Relaxed structures: InGaO3

One point defect at a time was put into InGaO3: Ga vacancy; Ga-on-In antisite; H interstitial. The perfect cell has 40 atoms. Its lattice was held, and the atoms relaxed.

InGaO3 (R3c), relaxed in r2SCAN (VASP):
{"group": "R3c", "cell": {"a": 5.265, "c": 13.821}, "sites": [["Ga", "6a", 0, 0, 0.3537], ["In", "6a", 0, 0, 0.1364], ["O", "18b", 0.0553, 0.3506, 0.92]]}

A neutral Ga vacancy in InGaO3 (R3c), 40-atom cell, spin-polarized, relaxed in r2SCAN (VASP):
{"group": "R3", "cell": {"a": 10.53, "c": 13.821}, "sites": [["Ga", "3a", 0, 0, 0.6452], ["Ga", "9b", 0.0012, 0.5035, 0.1474], ["Ga", "9b", 0.0032, 0.5033, 0.6413], ["In", "3a", 0, 0, 0.3419], ["In", "3a", 0, 0, 0.8623], ["In", "9b", 0.0029, 0.4968, 0.8659], ["In", "9b", 0.0056, 0.4991, 0.3645], ["O", "9b", 0.0229, 0.3526, 0.0857], ["O", "9b", 0.0265, 0.6786, 0.577], ["O", "9b", 0.0278, 0.1746, 0.5807], ["O", "9b", 0.0343, 0.8284, 0.0773], ["O", "9b", 0.1483, 0.6755, 0.0786], ["O", "9b", 0.1547, 0.4757, 0.5859], ["O", "9b", 0.1577, 0.1374, 0.7473], ["O", "9b", 0.1711, 0.0235, 0.25]]}

A neutral Ga vacancy in InGaO3 (R3c), 40-atom cell, spin-polarized, relaxed in PBEsol (VASP):
{"group": "R3", "cell": {"a": 10.535, "c": 13.811}, "sites": [["Ga", "3a", 0, 0, 0.6435], ["Ga", "9b", 0.0014, 0.5026, 0.1467], ["Ga", "9b", 0.0068, 0.5063, 0.6435], ["In", "3a", 0, 0, 0.3467], ["In", "3a", 0, 0, 0.8618], ["In", "9b", 0.0033, 0.5003, 0.3646], ["In", "9b", 0.0057, 0.5, 0.8636], ["O", "9b", 0.0228, 0.3506, 0.085], ["O", "9b", 0.0258, 0.1756, 0.581], ["O", "9b", 0.0266, 0.6785, 0.5768], ["O", "9b", 0.0332, 0.8343, 0.0765], ["O", "9b", 0.1507, 0.6738, 0.0797], ["O", "9b", 0.1533, 0.4741, 0.583], ["O", "9b", 0.1579, 0.1375, 0.7467], ["O", "9b", 0.1722, 0.0239, 0.2536]]}

A neutral Ga-on-In antisite in InGaO3 (R3c), 40-atom cell, relaxed in r2SCAN (VASP):
{"group": "R3", "cell": {"a": 10.53, "c": 13.821}, "sites": [["Ga", "3a", 0, 0, 0.1471], ["Ga", "3a", 0, 0, 0.3552], ["Ga", "3a", 0, 0, 0.646], ["Ga", "9b", 0.0052, 0.5024, 0.1442], ["Ga", "9b", 0.1688, 0.338, 0.9798], ["In", "3a", 0, 0, 0.8637], ["In", "9b", 0.1666, 0.3345, 0.1969], ["In", "9b", 0.1668, 0.8331, 0.6961], ["O", "9b", 0.0263, 0.6751, 0.5795], ["O", "9b", 0.0272, 0.3502, 0.0812], ["O", "9b", 0.0279, 0.8503, 0.0814], ["O", "9b", 0.0281, 0.1762, 0.5813], ["O", "9b", 0.1458, 0.4726, 0.5806], ["O", "9b", 0.1513, 0.0145, 0.2506], ["O", "9b", 0.1607, 0.1398, 0.7468], ["O", "9b", 0.1624, 0.6745, 0.0777]]}

A neutral Ga-on-In antisite in InGaO3 (R3c), 40-atom cell, relaxed in PBEsol (VASP):
{"group": "R3", "cell": {"a": 10.535, "c": 13.811}, "sites": [["Ga", "3a", 0, 0, 0.1465], ["Ga", "3a", 0, 0, 0.3557], ["Ga", "3a", 0, 0, 0.6452], ["Ga", "9b", 0.005, 0.5024, 0.1437], ["Ga", "9b", 0.1686, 0.3379, 0.9792], ["In", "3a", 0, 0, 0.8636], ["In", "9b", 0.1667, 0.3344, 0.1969], ["In", "9b", 0.1668, 0.833, 0.6962], ["O", "9b", 0.0264, 0.6754, 0.5796], ["O", "9b", 0.0272, 0.35, 0.0814], ["O", "9b", 0.028, 0.8502, 0.0815], ["O", "9b", 0.0281, 0.1765, 0.5814], ["O", "9b", 0.1462, 0.4725, 0.5807], ["O", "9b", 0.151, 0.0142, 0.2508], ["O", "9b", 0.1603, 0.1397, 0.7469], ["O", "9b", 0.1626, 0.6749, 0.078]]}

A neutral H interstitial in InGaO3 (R3c), 40-atom cell, relaxed in r2SCAN (VASP):
41
Lattice="-5.265 -3.0398 4.6071 5.265 -3.0398 4.6071 0 6.0795 4.6071" pbc="T T T"
Ga 0.005 -0.037 1.979
O 0.948 -1.331 3.436
O -1.561 -0.265 3.364
O 0.628 1.383 3.39
Ga 2.651 -1.737 4.242
Ga -2.666 -1.578 4.279
Ga 0.014 2.991 4.312
H 2.527 0.271 4.912
In -0.07 -0.059 4.975
O -3.579 -2.823 5.666
O 1.752 -2.806 5.688
O -1.071 -1.769 5.698
O 4.169 -1.725 5.703
O -3.248 -0.125 5.652
O 1.979 0.057 5.71
O -0.927 1.729 5.689
O 1.579 2.85 5.739
O -0.607 4.431 5.699
Ga 0.048 -3.068 6.578
Ga -2.621 1.451 6.609
Ga 2.659 1.586 6.737
In -2.641 -1.545 7.262
In -0.021 2.997 7.323
In 2.671 -1.58 7.359
O 0.63 -1.633 7.948
O 0.905 -4.319 7.972
O -1.689 0.215 7.982
O 3.562 0.204 8.009
O -4.18 1.268 7.986
O 1.087 1.333 8.05
O 3.36 2.848 8.029
O -2.033 2.918 7.972
O -1.696 -3.227 8.156
Ga -0.003 -0.046 8.898
In -0.001 -3.073 9.625
In -2.625 1.478 9.61
In 2.648 1.42 9.695
O -0.945 -1.299 10.298
O 1.558 -0.266 10.28
O -0.632 1.416 10.331
In 0.068 -0.057 11.896

A neutral H interstitial in InGaO3 (R3c), 40-atom cell, relaxed in PBEsol (VASP):
41
Lattice="-5.2673 -3.0411 4.6037 5.2673 -3.0411 4.6037 0 6.0821 4.6037" pbc="T T T"
Ga 0.001 -0.037 1.966
O 0.939 -1.333 3.435
O -1.562 -0.26 3.365
O 0.626 1.382 3.386
Ga 2.641 -1.749 4.228
Ga -2.667 -1.575 4.27
Ga 0.016 2.993 4.298
H 2.562 0.236 4.894
In -0.063 -0.056 4.972
O -3.252 -0.127 5.65
O -3.577 -2.823 5.665
O 1.762 -2.811 5.685
O -1.071 -1.764 5.703
O 4.169 -1.726 5.699
O 1.981 0.056 5.712
O -0.922 1.73 5.687
O 1.576 2.858 5.736
O -0.609 4.429 5.696
Ga 0.058 -3.067 6.559
Ga -2.619 1.452 6.595
Ga 2.659 1.589 6.719
In 2.674 -1.576 7.35
In -2.646 -1.543 7.258
In -0.023 2.997 7.317
O 0.634 -1.641 7.943
O 0.896 -4.317 7.969
O -1.694 0.217 7.98
O 3.561 0.205 8.005
O -4.178 1.274 7.982
O 3.363 2.842 8.023
O -2.033 2.919 7.97
O 1.087 1.338 8.05
O -1.724 -3.214 8.192
Ga -0.004 -0.047 8.881
In -0.003 -3.075 9.621
In -2.626 1.481 9.602
In 2.651 1.415 9.685
O -0.937 -1.294 10.292
O 1.558 -0.264 10.273
O -0.638 1.42 10.334
In 0.07 -0.055 11.887
